Relaxed structures: Ta5Nb2C7

The amount of B in Ta5Nb2C7 was varied, by putting it in place of one C atom (site 2 of 4) in cells of 42 and 14 atoms. In each cell the atoms and the lattice relaxed.

Ta5Nb2C7 (R-3m), relaxed in HISS:
{"group": "R-3m", "cell": {"a": 3.138, "c": 53.779}, "sites": [["C", "3a", 0, 0, 0], ["C", "6c", 0, 0, 0.1432], ["C", "6c", 0, 0, 0.2857], ["C", "6c", 0, 0, 0.4282], ["Nb", "6c", 0, 0, 0.2144], ["Ta", "3b", 0, 0, 0.5], ["Ta", "6c", 0, 0, 0.0716], ["Ta", "6c", 0, 0, 0.357]]}

B substituting for C (site 2 of 4) in Ta5Nb2C7 (R-3m), 4.76% B, relaxed in r2SCAN:
42
Lattice="0.0001 -5.4803 -0.0009 -4.7461 -2.7401 0.0009 1.5873 -0.9164 -18.0758" pbc="T T T"
Ta -3.159 -7.31 -16.803
Ta -1.577 -4.569 -16.803
Ta 0.003 -1.828 -16.802
B -3.16 -5.483 -15.498
C 0.005 -5.482 -15.5
C -1.578 -2.743 -15.499
Ta -1.576 -6.397 -14.192
Ta -3.16 -3.655 -14.19
Ta 0.004 -3.656 -14.191
C -3.161 -7.307 -12.927
C -1.581 -4.57 -12.927
C 0.007 -1.831 -12.928
Nb -3.16 -5.483 -11.602
Nb 0.001 -5.484 -11.624
Nb -1.578 -2.739 -11.623
C -1.578 -6.396 -10.3
C -3.161 -3.654 -10.3
C 0.002 -3.656 -10.301
Ta -3.16 -7.31 -9.034
Ta -1.578 -4.569 -9.034
Ta 0 -1.827 -9.035
C -3.162 -5.481 -7.764
C 0.003 -5.481 -7.764
C -1.58 -2.742 -7.763
Nb -1.58 -6.395 -6.447
Nb -3.162 -3.657 -6.446
Nb 0.004 -3.654 -6.447
C -3.163 -7.309 -5.139
C -1.58 -4.567 -5.139
C 0.002 -1.828 -5.137
Ta -3.16 -5.482 -3.881
Ta 0 -5.479 -3.882
Ta -1.583 -2.74 -3.881
C -1.581 -6.394 -2.586
C -3.163 -3.653 -2.585
C 0 -3.655 -2.585
Ta -3.162 -7.306 -1.287
Ta -1.582 -4.569 -1.287
Ta 0 -1.827 -1.306
C -3.167 -5.479 -0.013
C -1.58 -2.74 -0.014
C 0 -0.002 -0.014

B substituting for C (site 2 of 4) in Ta5Nb2C7 (R-3m), 4.76% B, relaxed in PBEsol:
42
Lattice="0 -5.4504 -0.0009 -4.7202 -2.7252 0.0009 1.5788 -0.9115 -17.9711" pbc="T T T"
Ta -3.142 -7.28 -16.707
Ta -1.56 -4.54 -16.707
Ta -0.005 -1.814 -16.707
B -3.142 -5.453 -15.405
C 0.005 -5.453 -15.407
C -1.569 -2.728 -15.406
Ta -1.559 -6.367 -14.104
Ta -3.143 -3.625 -14.102
Ta -0.005 -3.641 -14.103
C -3.143 -7.265 -12.844
C -1.574 -4.546 -12.844
C 0.009 -1.822 -12.845
Nb 0.002 -5.453 -11.551
Nb -3.143 -5.453 -11.539
Nb -1.57 -2.726 -11.55
C -1.57 -6.361 -10.245
C -3.143 -3.634 -10.244
C 0.002 -3.636 -10.245
Ta -3.143 -7.269 -8.981
Ta -1.57 -4.544 -8.981
Ta 0.002 -1.818 -8.982
C -3.144 -5.452 -7.715
C 0.003 -5.451 -7.715
C -1.572 -2.727 -7.714
Nb -1.57 -6.36 -6.412
Nb -3.146 -3.637 -6.411
Nb 0.003 -3.632 -6.412
C -3.145 -7.269 -5.118
C -1.571 -4.542 -5.118
C 0.002 -1.818 -5.117
Ta -3.145 -5.451 -3.86
Ta 0.001 -5.451 -3.861
Ta -1.572 -2.725 -3.86
C -1.573 -6.359 -2.574
C -3.145 -3.633 -2.573
C 0 -3.635 -2.574
Ta -3.146 -7.267 -1.286
Ta -1.573 -4.543 -1.286
Ta 0 -1.817 -1.294
C -3.151 -5.448 -0.012
C -1.57 -2.723 -0.013
C 0 -0.004 -0.013

B substituting for C (site 2 of 4) in Ta5Nb2C7 (R-3m), 4.76% B, relaxed in r2SCAN+SOC:
42
Lattice="0 -5.4784 -0.0009 -4.7444 -2.7392 0.0009 1.5869 -0.9162 -18.0704" pbc="T T T"
Ta -3.158 -7.307 -16.798
Ta -1.577 -4.568 -16.798
Ta 0.003 -1.828 -16.797
B -3.158 -5.481 -15.494
C 0.005 -5.48 -15.496
C -1.577 -2.742 -15.495
Ta -1.576 -6.395 -14.189
Ta -3.159 -3.654 -14.187
Ta 0.004 -3.655 -14.188
C -3.16 -7.304 -12.924
C -1.58 -4.568 -12.924
C 0.007 -1.83 -12.925
Nb -3.159 -5.481 -11.598
Nb 0.001 -5.482 -11.621
Nb -1.578 -2.739 -11.62
C -1.578 -6.394 -10.297
C -3.159 -3.652 -10.296
C 0.002 -3.655 -10.297
Ta -3.159 -7.308 -9.032
Ta -1.577 -4.567 -9.032
Ta 0 -1.826 -9.032
C -3.161 -5.48 -7.762
C 0.003 -5.479 -7.762
C -1.58 -2.742 -7.761
Nb -1.579 -6.393 -6.444
Nb -3.161 -3.655 -6.443
Nb 0.004 -3.652 -6.444
C -3.162 -7.306 -5.136
C -1.579 -4.565 -5.136
C 0.002 -1.827 -5.135
Ta -3.159 -5.48 -3.879
Ta 0 -5.477 -3.88
Ta -1.582 -2.74 -3.879
C -1.581 -6.392 -2.584
C -3.161 -3.652 -2.583
C 0 -3.654 -2.584
Ta -3.161 -7.304 -1.286
Ta -1.581 -4.567 -1.286
Ta 0.001 -1.827 -1.305
C -3.165 -5.477 -0.013
C -1.58 -2.739 -0.014
C 0 -0.001 -0.014

B substituting for C (site 2 of 4) in Ta5Nb2C7 (R-3m), 4.76% B, relaxed in HSE06:
42
Lattice="0.0007 -5.4591 -0.0009 -4.7281 -2.7289 0.0009 1.5816 -0.9131 -18.0014" pbc="T T T"
Ta -3.147 -7.283 -16.734
Ta -1.57 -4.55 -16.734
Ta 0 -1.82 -16.733
B -3.147 -5.461 -15.43
C 0.006 -5.461 -15.431
C -1.572 -2.733 -15.43
Ta -1.567 -6.374 -14.125
Ta -3.147 -3.638 -14.122
Ta 0.003 -3.644 -14.123
C -3.148 -7.277 -12.863
C -1.575 -4.552 -12.863
C 0.007 -1.824 -12.863
Nb -3.15 -5.46 -11.551
Nb 0.003 -5.461 -11.573
Nb -1.573 -2.73 -11.572
C -1.571 -6.371 -10.262
C -3.148 -3.639 -10.261
C 0.003 -3.642 -10.262
Ta -3.148 -7.282 -8.997
Ta -1.571 -4.55 -8.997
Ta 0.001 -1.82 -8.998
C -3.149 -5.46 -7.728
C 0.004 -5.459 -7.728
C -1.574 -2.732 -7.727
Nb -1.571 -6.371 -6.423
Nb -3.15 -3.642 -6.422
Nb 0.004 -3.64 -6.423
C -3.15 -7.28 -5.129
C -1.573 -4.549 -5.129
C 0.002 -1.821 -5.128
Ta -3.149 -5.46 -3.873
Ta 0 -5.458 -3.873
Ta -1.577 -2.729 -3.872
C -1.575 -6.369 -2.58
C -3.15 -3.638 -2.579
C 0.001 -3.641 -2.58
Ta -3.149 -7.278 -1.284
Ta -1.575 -4.552 -1.284
Ta 0.002 -1.821 -1.302
C -3.155 -5.457 -0.013
C -1.574 -2.729 -0.014
C 0 -0.002 -0.014

B substituting for C (site 2 of 4) in Ta5Nb2C7 (R-3m), 14.3% B, relaxed in r2SCAN:
14
Lattice="-3.1715 0 0 1.5857 -2.7466 0 1.5857 0.9155 18.1352" pbc="T T T"
Ta -1.586 -0.916 1.246
B 0 -1.831 2.585
Ta 0 0 3.925
C -1.586 -0.916 5.196
Nb 0 -1.831 6.515
C 0 0 7.821
Ta 1.586 -0.916 9.081
C 0 -1.831 10.354
Nb 0 0 11.672
C 1.586 -0.916 12.972
Ta 0 -1.831 14.226
C 0 0 15.523
Ta 1.586 -0.916 16.807
C 0 -1.831 18.091

B substituting for C (site 2 of 4) in Ta5Nb2C7 (R-3m), 14.3% B, relaxed in PBEsol:
14
Lattice="-3.1539 0 0 1.577 -2.7314 0 1.577 0.9105 18.0315" pbc="T T T"
Ta -1.577 -0.91 1.231
B 0 -1.821 2.573
Ta 0 0 3.915
C -1.577 -0.91 5.172
Nb 0 -1.821 6.479
C 0 0 7.773
Ta 1.577 -0.91 9.032
C 0 -1.821 10.298
Nb 0 0 11.6
C 1.577 -0.91 12.89
Ta 0 -1.821 14.144
C 0 0 15.43
Ta 1.577 -0.91 16.708
C 0 -1.821 17.991

B substituting for C (site 2 of 4) in Ta5Nb2C7 (R-3m), 14.3% B, relaxed in r2SCAN+SOC:
14
Lattice="-3.1702 0 0 1.5851 -2.7455 0 1.5851 0.9152 18.1309" pbc="T T T"
Ta -1.585 -0.915 1.246
B 0 -1.83 2.584
Ta 0 0 3.923
C -1.585 -0.915 5.193
Nb 0 -1.83 6.513
C 0 0 7.82
Ta 1.585 -0.915 9.079
C 0 -1.83 10.351
Nb 0 0 11.67
C 1.585 -0.915 12.97
Ta 0 -1.83 14.224
C 0 0 15.52
Ta 1.585 -0.915 16.803
C 0 -1.83 18.087

B substituting for C (site 2 of 4) in Ta5Nb2C7 (R-3m), 14.3% B, relaxed in HSE06:
14
Lattice="-3.1583 0 0 1.5791 -2.7351 0 1.5791 0.9117 18.0841" pbc="T T T"
Ta -1.579 -0.912 1.239
B 0 -1.823 2.583
Ta 0 0 3.925
C -1.579 -0.912 5.19
Nb 0 -1.823 6.501
C 0 0 7.797
Ta 1.579 -0.912 9.05
C 0 -1.823 10.328
Nb 0 0 11.638
C 1.579 -0.912 12.926
Ta 0 -1.823 14.182
C 0 0 15.472
Ta 1.579 -0.912 16.761
C 0 -1.823 18.041

B substituting for C (site 2 of 4) in Ta5Nb2C7 (R-3m), 14.3% B, relaxed in HISS:
14
Lattice="-3.1492 0 0 1.5746 -2.7273 0 1.5746 0.9091 18.0258" pbc="T T T"
Ta -1.575 -0.909 1.238
B 0 -1.818 2.574
Ta 0 0 3.909
C -1.575 -0.909 5.174
Nb 0 -1.818 6.481
C 0 0 7.773
Ta 1.575 -0.909 9.02
C 0 -1.818 10.295
Nb 0 0 11.602
C 1.575 -0.909 12.885
Ta 0 -1.818 14.135
C 0 0 15.422
Ta 1.575 -0.909 16.705
C 0 -1.818 17.981
